Relaxed structures: CsRbCaCl4

The outermost plane of Ca on both faces of a (100) film of CsRbCaCl4 was replaced by Sr, Cd or Ba. The film has 21 atoms in its cell. They relaxed, at the in-plane lattice that an earlier step gave it.

A (100) film of CsRbCaCl4, about 8 Å thick, relaxed in PBEsol (GPAW):
21
Lattice="16.6681 0 0 0 5.3012 0 0 0 18.3031" pbc="T T F"
Cl 14.261 0 6.267
Cl 5.865 0 6.453
Ca 14.292 2.651 6.523
Cl 0.305 2.651 6.73
Cs 8.352 2.651 6.734
Cl 11.627 2.651 6.802
Rb 3.467 2.651 6.908
Cl 3.242 0 9.152
Ca 5.935 0 9.152
Cl 8.638 0 9.152
Rb 11.991 0 9.152
Cs 16.554 0 9.152
Cl 5.882 2.651 9.152
Cl 14.265 2.651 9.152
Rb 3.467 2.651 11.395
Cl 11.627 2.651 11.501
Cl 0.305 2.651 11.574
Cs 8.352 2.651 11.569
Ca 14.292 2.651 11.78
Cl 5.865 0 11.85
Cl 14.261 0 12.036

A (100) film of CsRbCaCl4, about 8 Å thick, with Sr for the outermost Ca, relaxed in PBEsol (GPAW):
21
Lattice="16.6681 0 0 0 5.3012 0 0 0 18.7707" pbc="T T F"
Cl 14.264 0 5.721
Sr 14.296 2.651 6.556
Cl 5.859 0 6.678
Cs 8.293 2.651 6.934
Cl 0.421 2.651 7.064
Rb 3.537 2.651 7.118
Cl 11.528 2.651 7.175
Cl 3.261 0 9.385
Ca 5.93 0 9.385
Cl 8.608 0 9.385
Rb 11.833 0 9.385
Cs 16.636 0 9.385
Cl 5.893 2.651 9.385
Cl 14.288 2.651 9.385
Cl 11.528 2.651 11.595
Cl 0.421 2.651 11.706
Rb 3.537 2.651 11.653
Cs 8.293 2.651 11.837
Cl 5.859 0 12.093
Sr 14.296 2.651 12.215
Cl 14.264 0 13.05

A (100) film of CsRbCaCl4, about 8 Å thick, with Cd for the outermost Ca, relaxed in PBEsol (GPAW):
21
Lattice="16.6681 0 0 0 5.3012 0 0 0 18.7707" pbc="T T F"
Cl 5.875 0 6.696
Cl 14.257 0 6.66
Cl 0.139 2.651 6.844
Cl 11.78 2.651 6.788
Cd 14.291 2.651 6.815
Cs 8.437 2.651 6.963
Rb 3.404 2.651 7.14
Cl 3.214 0 9.385
Ca 5.94 0 9.385
Cl 8.672 0 9.385
Rb 12.147 0 9.385
Cs 16.442 0 9.385
Cl 5.88 2.651 9.385
Cl 14.184 2.651 9.385
Rb 3.404 2.651 11.631
Cs 8.437 2.651 11.807
Cl 0.139 2.651 11.927
Cl 11.78 2.651 11.982
Cd 14.291 2.651 11.955
Cl 5.875 0 12.075
Cl 14.257 0 12.111

A (100) film of CsRbCaCl4, about 8 Å thick, with Ba for the outermost Ca, relaxed in PBEsol (GPAW):
21
Lattice="16.6681 0 0 0 5.3012 0 0 0 18.7707" pbc="T T F"
Cl 14.213 0 5.082
Ba 14.294 2.651 6.328
Cl 5.859 0 6.672
Cs 8.251 2.651 6.906
Cl 0.514 2.651 7.094
Rb 3.6 2.651 7.096
Cl 11.451 2.651 7.24
Cs 0.025 0 9.385
Cl 3.282 0 9.385
Ca 5.934 0 9.385
Cl 8.595 0 9.385
Rb 11.765 0 9.385
Cl 5.908 2.651 9.385
Cl 14.31 2.651 9.385
Cl 11.451 2.651 11.531
Cl 0.514 2.651 11.677
Rb 3.6 2.651 11.675
Cs 8.251 2.651 11.864
Cl 5.859 0 12.098
Ba 14.294 2.651 12.442
Cl 14.213 0 13.689
